Relaxed structures: In2Ga2Al3Sb7

In In2Ga2Al3Sb7, one Sb atom in 14 (site 3 of 7) was replaced by Si, As or Te. All runs used one cell of 28 atoms, in which the atoms and the lattice relaxed.

In2Ga2Al3Sb7 (P1), relaxed in r2SCAN+D4:
28
Lattice="-7.3157 2.209 0.0008 -0.0014 8.8315 -0.0011 1.3326 -4.4143 -13.1897" pbc="T T T"
Sb -1.269 0.001 -12.825
Sb -1.269 4.417 -12.826
In -1.988 -2.206 -11.271
In -1.989 2.21 -11.271
Sb -4.779 2.21 -10.864
Sb -4.78 6.626 -10.864
Al -5.341 0.003 -9.464
Al -5.342 4.418 -9.465
Sb -0.607 -2.207 -8.812
Sb -0.607 2.208 -8.813
Ga -1.307 0.001 -7.491
Ga -1.308 4.416 -7.492
Sb -3.933 0.002 -7.212
Sb -3.933 4.418 -7.212
In -4.669 2.21 -5.666
In -4.669 6.626 -5.666
Sb -0.119 0 -5.12
Sb -0.12 4.416 -5.121
Al -0.682 2.208 -3.719
Al -0.683 6.624 -3.72
Sb -3.3 2.209 -3.208
Sb -3.301 6.624 -3.208
Ga -3.988 4.417 -1.884
Ga -3.989 8.833 -1.885
Sb -6.607 4.417 -1.427
Sb -6.607 8.833 -1.428
Al -7.29 2.209 -0.065
Al -7.291 6.625 -0.066

Si substituting for Sb (site 3 of 7) in In2Ga2Al3Sb7 (P1), 1 in 14, relaxed in r2SCAN:
28
Lattice="-7.2985 2.1853 0.0243 0.0008 8.744 -0.0023 1.3714 -4.3685 -13.2534" pbc="T T T"
Sb -1.224 4.367 -12.955
Sb -1.238 0.012 -12.938
In -1.947 -2.188 -11.345
In -1.93 2.195 -11.32
Sb -4.722 2.193 -10.896
Sb -4.733 6.558 -10.916
Al -5.295 -0.002 -9.478
Al -5.288 4.382 -9.466
Sb -0.587 -2.184 -8.865
Sb -0.579 2.19 -8.845
Ga -1.293 0.001 -7.498
Ga -1.28 4.376 -7.489
Sb -3.916 -0.046 -7.201
Sb -3.909 4.417 -7.186
In -4.641 2.179 -5.645
In -4.548 6.565 -5.44
Sb -0.118 -0.027 -5.121
Sb -0.079 4.402 -5.126
Al -0.692 2.198 -3.745
Al -0.845 6.546 -3.692
Sb -3.298 2.185 -3.177
Si -3.259 6.558 -3.193
Ga -3.937 4.539 -2.002
Ga -3.946 8.576 -2.009
Sb -6.57 8.73 -1.462
Sb -6.556 4.384 -1.44
Al -7.252 2.177 -0.08
Al -7.273 6.566 -0.055

Si substituting for Sb (site 3 of 7) in In2Ga2Al3Sb7 (P1), 1 in 14, relaxed in PBEsol:
28
Lattice="-7.2673 2.1765 0.0255 0.0002 8.7063 -0.0025 1.3683 -4.3494 -13.1963" pbc="T T T"
Sb -1.235 0.011 -12.883
Sb -1.221 4.351 -12.9
In -1.936 -2.178 -11.293
In -1.916 2.187 -11.271
Sb -4.695 2.184 -10.851
Sb -4.71 6.531 -10.87
Al -5.271 0 -9.437
Al -5.264 4.363 -9.424
Sb -0.586 -2.174 -8.826
Sb -0.578 2.181 -8.806
Ga -1.286 0.001 -7.463
Ga -1.274 4.358 -7.457
Sb -3.9 -0.049 -7.164
Sb -3.893 4.401 -7.149
In -4.617 2.17 -5.619
In -4.529 6.537 -5.414
Sb -0.11 -0.029 -5.098
Sb -0.072 4.385 -5.106
Al -0.689 2.189 -3.73
Al -0.84 6.518 -3.675
Sb -3.285 2.176 -3.157
Si -3.244 6.529 -3.179
Ga -3.922 4.519 -1.995
Ga -3.93 8.539 -2.002
Sb -6.539 8.694 -1.458
Sb -6.525 4.366 -1.434
Al -7.223 2.169 -0.081
Al -7.244 6.538 -0.056

Si substituting for Sb (site 3 of 7) in In2Ga2Al3Sb7 (P1), 1 in 14, relaxed in r2SCAN+D4:
28
Lattice="-7.2704 2.1766 0.025 0.001 8.7095 -0.0022 1.3674 -4.3515 -13.2057" pbc="T T T"
Sb -1.232 0.011 -12.892
Sb -1.219 4.35 -12.909
In -1.939 -2.18 -11.302
In -1.921 2.187 -11.278
Sb -4.703 2.184 -10.858
Sb -4.715 6.532 -10.877
Al -5.274 -0.002 -9.444
Al -5.267 4.364 -9.432
Sb -0.584 -2.176 -8.832
Sb -0.576 2.181 -8.811
Ga -1.287 0.001 -7.47
Ga -1.274 4.359 -7.462
Sb -3.901 -0.047 -7.175
Sb -3.894 4.4 -7.16
In -4.623 2.17 -5.623
In -4.53 6.539 -5.419
Sb -0.117 -0.028 -5.102
Sb -0.077 4.384 -5.108
Al -0.688 2.189 -3.732
Al -0.84 6.52 -3.679
Sb -3.285 2.177 -3.163
Si -3.245 6.532 -3.18
Ga -3.922 4.521 -1.995
Ga -3.93 8.542 -2.002
Sb -6.543 8.696 -1.457
Sb -6.529 4.367 -1.435
Al -7.224 2.169 -0.081
Al -7.245 6.54 -0.055

As substituting for Sb (site 3 of 7) in In2Ga2Al3Sb7 (P1), 1 in 14, relaxed in r2SCAN:
28
Lattice="-7.303 2.2057 -0.002 -0.0013 8.8187 -0.0008 1.3251 -4.4083 -13.1728" pbc="T T T"
Sb -1.253 4.385 -12.873
Sb -1.266 0.025 -12.843
In -1.986 -2.213 -11.321
In -1.97 2.216 -11.256
Sb -4.77 6.611 -10.862
Sb -4.76 2.211 -10.823
Al -5.332 -0.012 -9.44
Al -5.322 4.426 -9.421
Sb -0.624 -2.209 -8.834
Sb -0.607 2.21 -8.789
Ga -1.315 -0.006 -7.485
Ga -1.306 4.417 -7.467
Sb -3.935 -0.026 -7.173
Sb -3.936 4.436 -7.142
In -4.684 2.191 -5.651
In -4.621 6.63 -5.52
Sb -0.157 -0.028 -5.097
Sb -0.127 4.438 -5.083
Al -0.692 2.207 -3.726
Al -0.842 6.611 -3.679
Sb -3.301 2.206 -3.207
As -3.297 6.615 -3.196
Ga -3.963 8.722 -1.964
Ga -3.945 4.509 -1.949
Sb -6.567 4.435 -1.45
Sb -6.598 8.796 -1.468
Al -7.235 2.202 -0.101
Al -7.264 6.621 -0.054

As substituting for Sb (site 3 of 7) in In2Ga2Al3Sb7 (P1), 1 in 14, relaxed in PBEsol:
28
Lattice="-7.2736 2.1992 -0.0038 -0.0022 8.7893 -0.0014 1.3172 -4.3929 -13.1107" pbc="T T T"
Sb -1.267 0.027 -12.781
Sb -1.252 4.371 -12.813
In -1.979 -2.206 -11.271
In -1.962 2.21 -11.202
Sb -4.739 2.206 -10.772
Sb -4.752 6.59 -10.815
Al -5.313 -0.011 -9.398
Al -5.302 4.413 -9.378
Sb -0.627 -2.201 -8.795
Sb -0.609 2.203 -8.746
Ga -1.311 -0.006 -7.452
Ga -1.304 4.404 -7.434
Sb -3.921 -0.026 -7.136
Sb -3.923 4.423 -7.104
In -4.666 2.184 -5.625
In -4.605 6.61 -5.494
Sb -0.155 -0.029 -5.075
Sb -0.126 4.425 -5.062
Al -0.689 2.2 -3.711
Al -0.841 6.59 -3.662
Sb -3.291 2.2 -3.189
As -3.289 6.593 -3.181
Ga -3.949 8.694 -1.959
Ga -3.93 4.495 -1.943
Sb -6.57 8.766 -1.465
Sb -6.54 4.422 -1.446
Al -7.205 2.195 -0.107
Al -7.235 6.599 -0.055

As substituting for Sb (site 3 of 7) in In2Ga2Al3Sb7 (P1), 1 in 14, relaxed in r2SCAN+D4:
28
Lattice="-7.2753 2.1973 -0.0022 -0.0013 8.785 -0.0008 1.3198 -4.3914 -13.123" pbc="T T T"
Sb -1.262 0.025 -12.795
Sb -1.248 4.368 -12.826
In -1.978 -2.205 -11.278
In -1.962 2.208 -11.212
Sb -4.742 2.203 -10.782
Sb -4.753 6.585 -10.823
Al -5.312 -0.012 -9.406
Al -5.301 4.409 -9.385
Sb -0.622 -2.2 -8.8
Sb -0.604 2.202 -8.754
Ga -1.31 -0.006 -7.457
Ga -1.301 4.401 -7.438
Sb -3.92 -0.027 -7.146
Sb -3.921 4.419 -7.115
In -4.668 2.182 -5.629
In -4.605 6.605 -5.498
Sb -0.158 -0.029 -5.077
Sb -0.127 4.421 -5.064
Al -0.689 2.199 -3.712
Al -0.84 6.586 -3.664
Sb -3.289 2.198 -3.194
As -3.285 6.589 -3.183
Ga -3.948 8.689 -1.959
Ga -3.93 4.492 -1.943
Sb -6.571 8.762 -1.464
Sb -6.541 4.419 -1.446
Al -7.206 2.193 -0.103
Al -7.235 6.595 -0.054

Te substituting for Sb (site 3 of 7) in In2Ga2Al3Sb7 (P1), 1 in 14, relaxed in r2SCAN:
28
Lattice="-7.3681 2.2331 -0.0092 0.0037 8.9446 -0.0136 1.3276 -4.4515 -13.2461" pbc="T T T"
Sb -1.272 0.025 -12.875
Sb -1.282 4.482 -12.894
In -2.015 -2.218 -11.34
In -2.014 2.258 -11.328
Sb -4.818 2.248 -10.904
Sb -4.816 6.72 -10.921
Al -5.397 0.01 -9.517
Al -5.388 4.49 -9.52
Sb -0.623 -2.229 -8.863
Sb -0.612 2.248 -8.858
Ga -1.307 0.008 -7.552
Ga -1.306 4.488 -7.547
Sb -3.953 0.034 -7.261
Sb -3.956 4.466 -7.254
In -4.763 6.733 -5.812
In -4.729 2.245 -5.707
Sb -0.143 0.004 -5.143
Sb -0.148 4.471 -5.124
Al -0.675 2.228 -3.721
Al -0.657 6.724 -3.749
Sb -3.308 2.238 -3.264
Te -3.33 6.709 -3.244
Ga -4.013 4.386 -1.871
Ga -4.027 9.038 -1.89
Sb -6.656 4.47 -1.429
Sb -6.675 8.937 -1.434
Al -7.337 2.239 -0.061
Al -7.329 6.7 -0.06

Te substituting for Sb (site 3 of 7) in In2Ga2Al3Sb7 (P1), 1 in 14, relaxed in PBEsol:
28
Lattice="-7.3377 2.2252 -0.01 0.0027 8.9096 -0.0146 1.3214 -4.4326 -13.1802" pbc="T T T"
Sb -1.267 0.029 -12.808
Sb -1.276 4.462 -12.831
In -2.007 -2.209 -11.291
In -2.005 2.252 -11.268
Sb -4.793 6.695 -10.868
Sb -4.794 2.242 -10.846
Al -5.376 0.01 -9.471
Al -5.366 4.476 -9.472
Sb -0.625 -2.221 -8.824
Sb -0.613 2.241 -8.813
Ga -1.304 0.008 -7.522
Ga -1.304 4.472 -7.514
Sb -3.938 0.035 -7.221
Sb -3.941 4.45 -7.212
In -4.747 6.709 -5.778
In -4.715 2.237 -5.681
Sb -0.146 0.004 -5.124
Sb -0.152 4.454 -5.102
Al -0.669 2.219 -3.705
Al -0.657 6.699 -3.732
Sb -3.295 2.23 -3.252
Te -3.323 6.684 -3.227
Ga -3.995 4.373 -1.861
Ga -4.012 9.001 -1.883
Sb -6.625 4.455 -1.423
Sb -6.647 8.901 -1.428
Al -7.302 2.231 -0.064
Al -7.296 6.675 -0.059

Te substituting for Sb (site 3 of 7) in In2Ga2Al3Sb7 (P1), 1 in 14, relaxed in r2SCAN+D4:
28
Lattice="-7.3385 2.2248 -0.0118 0.0039 8.9121 -0.0139 1.3175 -4.4348 -13.1889" pbc="T T T"
Sb -1.271 0.025 -12.822
Sb -1.28 4.466 -12.842
In -2.01 -2.209 -11.293
In -2.009 2.251 -11.279
Sb -4.803 2.241 -10.859
Sb -4.801 6.696 -10.877
Al -5.378 0.01 -9.479
Al -5.369 4.474 -9.481
Sb -0.623 -2.222 -8.824
Sb -0.613 2.24 -8.819
Ga -1.304 0.008 -7.521
Ga -1.304 4.472 -7.514
Sb -3.94 0.034 -7.232
Sb -3.943 4.451 -7.223
In -4.747 6.709 -5.785
In -4.714 2.237 -5.684
Sb -0.147 0.004 -5.12
Sb -0.152 4.455 -5.101
Al -0.673 2.22 -3.705
Al -0.657 6.699 -3.732
Sb -3.296 2.23 -3.252
Te -3.322 6.685 -3.23
Ga -3.996 4.37 -1.867
Ga -4.011 9.005 -1.887
Sb -6.627 4.454 -1.425
Sb -6.647 8.904 -1.431
Al -7.306 2.231 -0.066
Al -7.298 6.675 -0.064
